Relaxed structures: N

Biaxial strain was applied to pure N in the (0001) plane. Positive strain is tensile. The atoms and the rest of the lattice relaxed, so that the only stress is the imposed one.

N (P63/mmc), relaxed in rev-vdW-DF2 (Quantum ESPRESSO) (doubtful: two programs disagree under rev-vdW-DF2):
{"group": "P6_3/mmc", "cell": {"a": 3.689, "c": 7.449}, "sites": [["N", "4f", "1/3", "2/3", 0.1756]]}

N (P63/mmc), -2% biaxial strain in the (0001) plane, relaxed in HSE06+D3 (VASP) (doubtful: two programs disagree under rev-vdW-DF2):
{"group": "P6_3/mmc", "cell": {"a": 3.593, "c": 7.508}, "sites": [["N", "4f", "1/3", "2/3", 0.1766]]}

N (P63/mmc), -2% biaxial strain in the (0001) plane, relaxed in rev-vdW-DF2 (Quantum ESPRESSO) (doubtful: two programs disagree under rev-vdW-DF2):
{"group": "P6_3/mmc", "cell": {"a": 3.613, "c": 7.531}, "sites": [["N", "4f", "1/3", "2/3", 0.1764]]}

N (P63/mmc), -2% biaxial strain in the (0001) plane, relaxed in r2SCAN+D3(BJ) (VASP) (doubtful: two programs disagree under rev-vdW-DF2):
{"group": "P6_3/mmc", "cell": {"a": 3.461, "c": 7.51}, "sites": [["N", "4f", "1/3", "2/3", 0.1763]]}

N (P63/mmc), -2% biaxial strain in the (0001) plane, relaxed in LDA (VASP):
{"group": "P6_3/mmc", "cell": {"a": 3.402, "c": 6.825}, "sites": [["N", "4f", "1/3", "2/3", 0.169]]}

N (P63/mmc), -1% biaxial strain in the (0001) plane, relaxed in HSE06+D3 (VASP) (doubtful: two programs disagree under rev-vdW-DF2):
{"group": "P6_3/mmc", "cell": {"a": 3.63, "c": 7.472}, "sites": [["N", "4f", "1/3", "2/3", 0.1762]]}

N (P63/mmc), -1% biaxial strain in the (0001) plane, relaxed in rev-vdW-DF2 (Quantum ESPRESSO) (doubtful: two programs disagree under rev-vdW-DF2):
{"group": "P6_3/mmc", "cell": {"a": 3.65, "c": 7.498}, "sites": [["N", "4f", "1/3", "2/3", 0.1761]]}

N (P63/mmc), -1% biaxial strain in the (0001) plane, relaxed in r2SCAN+D3(BJ) (VASP) (doubtful: two programs disagree under rev-vdW-DF2):
{"group": "P6_3/mmc", "cell": {"a": 3.496, "c": 7.478}, "sites": [["N", "4f", "1/3", "2/3", 0.176]]}

N (P63/mmc), -1% biaxial strain in the (0001) plane, relaxed in LDA (VASP):
{"group": "P6_3/mmc", "cell": {"a": 3.437, "c": 6.777}, "sites": [["N", "4f", "1/3", "2/3", 0.1684]]}

N (P63/mmc), +1% biaxial strain in the (0001) plane, relaxed in HSE06+D3 (VASP) (doubtful: two programs disagree under rev-vdW-DF2):
{"group": "P6_3/mmc", "cell": {"a": 3.703, "c": 7.385}, "sites": [["N", "4f", "1/3", "2/3", 0.1754]]}

N (P63/mmc), +1% biaxial strain in the (0001) plane, relaxed in rev-vdW-DF2 (Quantum ESPRESSO) (doubtful: two programs disagree under rev-vdW-DF2):
{"group": "P6_3/mmc", "cell": {"a": 3.724, "c": 7.423}, "sites": [["N", "4f", "1/3", "2/3", 0.1753]]}

N (P63/mmc), +1% biaxial strain in the (0001) plane, relaxed in r2SCAN+D3(BJ) (VASP) (doubtful: two programs disagree under rev-vdW-DF2):
{"group": "P6_3/mmc", "cell": {"a": 3.567, "c": 7.408}, "sites": [["N", "4f", "1/3", "2/3", 0.1753]]}

N (P63/mmc), +1% biaxial strain in the (0001) plane, relaxed in LDA (VASP):
{"group": "P6_3/mmc", "cell": {"a": 3.506, "c": 6.684}, "sites": [["N", "4f", "1/3", "2/3", 0.1673]]}

N (P63/mmc), +2% biaxial strain in the (0001) plane, relaxed in HSE06+D3 (VASP) (doubtful: two programs disagree under rev-vdW-DF2):
{"group": "P6_3/mmc", "cell": {"a": 3.74, "c": 7.335}, "sites": [["N", "4f", "1/3", "2/3", 0.1749]]}

N (P63/mmc), +2% biaxial strain in the (0001) plane, relaxed in rev-vdW-DF2 (Quantum ESPRESSO) (doubtful: two programs disagree under rev-vdW-DF2):
{"group": "P6_3/mmc", "cell": {"a": 3.761, "c": 7.384}, "sites": [["N", "4f", "1/3", "2/3", 0.1749]]}

N (P63/mmc), +2% biaxial strain in the (0001) plane, relaxed in r2SCAN+D3(BJ) (VASP) (doubtful: two programs disagree under rev-vdW-DF2):
{"group": "P6_3/mmc", "cell": {"a": 3.602, "c": 7.377}, "sites": [["N", "4f", "1/3", "2/3", 0.175]]}

N (P63/mmc), +2% biaxial strain in the (0001) plane, relaxed in LDA (VASP):
{"group": "P6_3/mmc", "cell": {"a": 3.541, "c": 6.637}, "sites": [["N", "4f", "1/3", "2/3", 0.1667]]}

N (P63/mmc), +2% biaxial strain in the (0001) plane, other dimensions held, relaxed in HSE06+D3 (VASP) (doubtful: two programs disagree under rev-vdW-DF2):
{"group": "P6_3/mmc", "cell": {"a": 3.74, "c": 7.427}, "sites": [["N", "4f", "1/3", "2/3", 0.1758]]}

N (P63/mmc), +2% biaxial strain in the (0001) plane, other dimensions held, relaxed in rev-vdW-DF2 (Quantum ESPRESSO) (doubtful: two programs disagree under rev-vdW-DF2):
{"group": "P6_3/mmc", "cell": {"a": 3.761, "c": 7.46}, "sites": [["N", "4f", "1/3", "2/3", 0.1757]]}

N (P63/mmc), +2% biaxial strain in the (0001) plane, other dimensions held, relaxed in r2SCAN+D3(BJ) (VASP) (doubtful: two programs disagree under rev-vdW-DF2):
{"group": "P6_3/mmc", "cell": {"a": 3.602, "c": 7.443}, "sites": [["N", "4f", "1/3", "2/3", 0.1756]]}

N (P63/mmc), +2% biaxial strain in the (0001) plane, other dimensions held, relaxed in LDA (VASP):
{"group": "P6_3/mmc", "cell": {"a": 3.541, "c": 6.732}, "sites": [["N", "4f", "1/3", "2/3", 0.1678]]}
